Relaxed structures: MgZnO2

Shear strain was applied to MgZnO2 between [001] and [100]. The strain is the decrease of the right angle between them, in hundredths of a radian. Indices refer to the conventional cell of the ordered crystal (P4/mmm). On the cubic axes of the simpler crystal in which Mg and Zn aren't told apart, [001] is of the type <100> and [100] is of the type <110>. Only the atoms relaxed in the strained cells.

MgZnO2 (P4/mmm), relaxed in AM05+U (VASP):
{"group": "P4/mmm", "cell": {"a": 2.971, "c": 4.191}, "sites": [["Mg", "1d", 0.5, 0.5, 0.5], ["O", "1b", 0, 0, 0.5], ["O", "1c", 0.5, 0.5, 0], ["Zn", "1a", 0, 0, 0]]}

MgZnO2 (P4/mmm), relaxed in PBE+D3(BJ) (SIESTA):
{"group": "P4/mmm", "cell": {"a": 3.016, "c": 4.258}, "sites": [["Mg", "1d", 0.5, 0.5, 0.5], ["O", "1b", 0, 0, 0.5], ["O", "1c", 0.5, 0.5, 0], ["Zn", "1a", 0, 0, 0]]}

MgZnO2 (P4/mmm), +1.5% shear strain between [001] and [100], relaxed in PBEsol (Quantum ESPRESSO):
{"group": "P2/m", "cell": {"a": 3.002, "b": 3.002, "c": 4.237, "beta": 90.86}, "sites": [["Mg", "1h", 0.5, 0.5, 0.5], ["O", "1c", 0, 0, 0.5], ["O", "1e", 0.5, 0.5, 0], ["Zn", "1a", 0, 0, 0]]}

MgZnO2 (P4/mmm), +1.5% shear strain between [001] and [100], relaxed in AM05+U (VASP):
{"group": "P2/m", "cell": {"a": 2.971, "b": 2.971, "c": 4.191, "beta": 90.86}, "sites": [["Mg", "1h", 0.5, 0.5, 0.5], ["O", "1c", 0, 0, 0.5], ["O", "1e", 0.5, 0.5, 0], ["Zn", "1a", 0, 0, 0]]}

MgZnO2 (P4/mmm), +1.5% shear strain between [001] and [100], relaxed in r2SCAN (VASP):
{"group": "P2/m", "cell": {"a": 3.0, "b": 3.0, "c": 4.236, "beta": 90.86}, "sites": [["Mg", "1h", 0.5, 0.5, 0.5], ["O", "1c", 0, 0, 0.5], ["O", "1e", 0.5, 0.5, 0], ["Zn", "1a", 0, 0, 0]]}

MgZnO2 (P4/mmm), +1.5% shear strain between [001] and [100], relaxed in PBE+D3(BJ) (SIESTA):
{"group": "P2/m", "cell": {"a": 3.016, "b": 3.016, "c": 4.258, "beta": 90.86}, "sites": [["Mg", "1h", 0.5, 0.5, 0.5], ["O", "1c", 0, 0, 0.5], ["O", "1e", 0.5, 0.5, 0], ["Zn", "1a", 0, 0, 0]]}

MgZnO2 (P4/mmm), +3% shear strain between [001] and [100], relaxed in PBEsol (Quantum ESPRESSO):
{"group": "P2/m", "cell": {"a": 3.002, "b": 3.002, "c": 4.237, "beta": 91.72}, "sites": [["Mg", "1h", 0.5, 0.5, 0.5], ["O", "1c", 0, 0, 0.5], ["O", "1e", 0.5, 0.5, 0], ["Zn", "1a", 0, 0, 0]]}

MgZnO2 (P4/mmm), +3% shear strain between [001] and [100], relaxed in AM05+U (VASP):
{"group": "P2/m", "cell": {"a": 2.971, "b": 2.971, "c": 4.192, "beta": 91.72}, "sites": [["Mg", "1h", 0.5, 0.5, 0.5], ["O", "1c", 0, 0, 0.5], ["O", "1e", 0.5, 0.5, 0], ["Zn", "1a", 0, 0, 0]]}

MgZnO2 (P4/mmm), +3% shear strain between [001] and [100], relaxed in r2SCAN (VASP):
{"group": "P2/m", "cell": {"a": 3.0, "b": 3.0, "c": 4.236, "beta": 91.72}, "sites": [["Mg", "1h", 0.5, 0.5, 0.5], ["O", "1c", 0, 0, 0.5], ["O", "1e", 0.5, 0.5, 0], ["Zn", "1a", 0, 0, 0]]}

MgZnO2 (P4/mmm), +3% shear strain between [001] and [100], relaxed in PBE+D3(BJ) (SIESTA):
{"group": "P2/m", "cell": {"a": 3.017, "b": 3.016, "c": 4.258, "beta": 91.72}, "sites": [["Mg", "1h", 0.5, 0.5, 0.5], ["O", "1c", 0, 0, 0.5], ["O", "1e", 0.5, 0.5, 0], ["Zn", "1a", 0, 0, 0]]}

MgZnO2 (P4/mmm), +4.5% shear strain between [001] and [100], relaxed in PBEsol (Quantum ESPRESSO):
{"group": "P2/m", "cell": {"a": 3.003, "b": 3.002, "c": 4.238, "beta": 92.58}, "sites": [["Mg", "1h", 0.5, 0.5, 0.5], ["O", "1c", 0, 0, 0.5], ["O", "1e", 0.5, 0.5, 0], ["Zn", "1a", 0, 0, 0]]}

MgZnO2 (P4/mmm), +4.5% shear strain between [001] and [100], relaxed in AM05+U (VASP):
{"group": "P2/m", "cell": {"a": 2.972, "b": 2.971, "c": 4.192, "beta": 92.58}, "sites": [["Mg", "1h", 0.5, 0.5, 0.5], ["O", "1c", 0, 0, 0.5], ["O", "1e", 0.5, 0.5, 0], ["Zn", "1a", 0, 0, 0]]}

MgZnO2 (P4/mmm), +4.5% shear strain between [001] and [100], relaxed in r2SCAN (VASP):
{"group": "P2/m", "cell": {"a": 3.001, "b": 3.0, "c": 4.237, "beta": 92.58}, "sites": [["Mg", "1h", 0.5, 0.5, 0.5], ["O", "1c", 0, 0, 0.5], ["O", "1e", 0.5, 0.5, 0], ["Zn", "1a", 0, 0, 0]]}

MgZnO2 (P4/mmm), +4.5% shear strain between [001] and [100], relaxed in PBE+D3(BJ) (SIESTA):
{"group": "P2/m", "cell": {"a": 3.017, "b": 3.016, "c": 4.259, "beta": 92.58}, "sites": [["Mg", "1h", 0.5, 0.5, 0.5], ["O", "1c", 0, 0, 0.5], ["O", "1e", 0.5, 0.5, 0], ["Zn", "1a", 0, 0, 0]]}
